Relaxed structures: Pd5Au

Films of Pd5Au with (010) faces were cut to different thicknesses. Each has the bulk's composition, and bare surfaces. Indices refer to the conventional cell of the ordered crystal (C2/m). On the cubic axes of the simpler crystal in which Pd and Au aren't told apart, (010) is of the type {110}. The in-plane lattice was held at the bulk's, and all atoms relaxed.

The (010) surface of Pd5Au (C2/m), 4.1 Å film, relaxed in r2SCAN:
6
Lattice="4.8376 0.0113 0 -1.617 4.5501 0 0 0 15.784" pbc="T T F"
Pd 0 0 6.577
Pd 1.61 2.281 6.576
Au 2.419 0.006 7.892
Pd -0.809 2.275 7.892
Pd 0 0 9.207
Pd 1.61 2.281 9.208

The (010) surface of Pd5Au (C2/m), 4.1 Å film, relaxed in PBEsol:
6
Lattice="4.7905 0.0098 0 -1.6026 4.5114 0 0 0 15.784" pbc="T T F"
Pd 0 0 6.586
Pd 1.594 2.261 6.586
Au 2.395 0.005 7.892
Pd -0.801 2.256 7.892
Pd 0 0 9.198
Pd 1.594 2.261 9.198

The (010) surface of Pd5Au (C2/m), 8.3 Å film, relaxed in r2SCAN:
12
Lattice="4.8376 0.0113 0 -1.617 4.5501 0 0 0 19.9253" pbc="T T F"
Pd 0 0 6.584
Pd 1.61 2.281 6.561
Au 2.419 0.006 7.82
Pd -0.809 2.275 7.842
Pd 0 0 9.29
Pd 1.61 2.281 9.27
Pd -0.809 2.275 10.635
Pd 2.419 0.006 10.655
Pd 0 0 12.083
Au 1.61 2.281 12.106
Pd -0.809 2.275 13.341
Pd 2.419 0.006 13.364

The (010) surface of Pd5Au (C2/m), 8.3 Å film, relaxed in PBEsol:
12
Lattice="4.7905 0.0098 0 -1.6026 4.5114 0 0 0 19.9253" pbc="T T F"
Pd 0 0 6.606
Pd 1.594 2.261 6.585
Au 2.395 0.005 7.839
Pd -0.801 2.256 7.859
Pd 0 0 9.297
Pd 1.594 2.261 9.277
Pd 2.395 0.005 10.649
Pd -0.801 2.256 10.629
Pd 0 0 12.066
Au 1.594 2.261 12.086
Pd 2.395 0.005 13.34
Pd -0.801 2.256 13.319

The (010) surface of Pd5Au (C2/m), 12.4 Å film, relaxed in r2SCAN:
18
Lattice="4.8376 0.0113 0 -1.617 4.5501 0 0 0 24.0667" pbc="T T F"
Pd 1.61 2.281 6.545
Pd 0 0 6.572
Au 2.419 0.006 7.8
Pd -0.809 2.275 7.827
Pd 1.61 2.281 9.249
Pd 0 0 9.279
Pd 2.419 0.006 10.644
Pd -0.809 2.275 10.635
Pd 0 0 12.033
Au 1.61 2.281 12.033
Pd 2.419 0.006 13.423
Pd -0.809 2.275 13.431
Pd 0 0 14.788
Pd 1.61 2.281 14.818
Pd -0.809 2.275 16.24
Au 2.419 0.006 16.267
Pd 0 0 17.494
Pd 1.61 2.281 17.521

The (010) surface of Pd5Au (C2/m), 12.4 Å film, relaxed in PBEsol:
18
Lattice="4.7905 0.0098 0 -1.6026 4.5114 0 0 0 24.0667" pbc="T T F"
Pd 0 0 6.61
Pd 1.594 2.261 6.587
Au 2.395 0.005 7.835
Pd -0.801 2.256 7.861
Pd 0 0 9.299
Pd 1.594 2.261 9.271
Pd -0.801 2.256 10.643
Pd 2.395 0.005 10.652
Pd 0 0 12.033
Au 1.594 2.261 12.033
Pd 2.395 0.005 13.415
Pd -0.801 2.256 13.424
Pd 0 0 14.768
Pd 1.594 2.261 14.796
Au 2.395 0.005 16.232
Pd -0.801 2.256 16.206
Pd 0 0 17.457
Pd 1.594 2.261 17.48

The (010) surface of Pd5Au (C2/m), 16.6 Å film, relaxed in r2SCAN:
24
Lattice="4.8376 0.0113 0 -1.617 4.5501 0 0 0 28.2081" pbc="T T F"
Pd 1.61 2.281 6.527
Pd 0 0 6.551
Au 2.419 0.006 7.782
Pd -0.809 2.275 7.813
Pd 1.61 2.281 9.232
Pd 0 0 9.258
Pd 2.419 0.006 10.624
Pd -0.809 2.275 10.62
Pd 0 0 12.012
Au 1.61 2.281 12.013
Pd 2.419 0.006 13.402
Pd -0.809 2.275 13.418
Pd 0 0 14.79
Pd 1.61 2.281 14.806
Au 2.419 0.006 16.195
Pd -0.809 2.275 16.196
Pd 0 0 17.588
Pd 1.61 2.281 17.584
Pd -0.809 2.275 18.95
Pd 2.419 0.006 18.977
Pd 0 0 20.395
Au 1.61 2.281 20.426
Pd 2.419 0.006 21.681
Pd -0.809 2.275 21.657

The (010) surface of Pd5Au (C2/m), 16.6 Å film, relaxed in PBEsol:
24
Lattice="4.7905 0.0098 0 -1.6026 4.5114 0 0 0 28.2081" pbc="T T F"
Pd 0 0 6.607
Pd 1.594 2.261 6.584
Au 2.395 0.005 7.835
Pd -0.801 2.256 7.862
Pd 0 0 9.297
Pd 1.594 2.261 9.271
Pd -0.801 2.256 10.645
Pd 2.395 0.005 10.652
Pd 0 0 12.029
Au 1.594 2.261 12.03
Pd 2.395 0.005 13.409
Pd -0.801 2.256 13.425
Pd 0 0 14.783
Pd 1.594 2.261 14.799
Au 2.395 0.005 16.178
Pd -0.801 2.256 16.179
Pd 0 0 17.563
Pd 1.594 2.261 17.556
Pd 2.395 0.005 18.937
Pd -0.801 2.256 18.911
Pd 0 0 20.346
Au 1.594 2.261 20.373
Pd 2.395 0.005 21.624
Pd -0.801 2.256 21.601
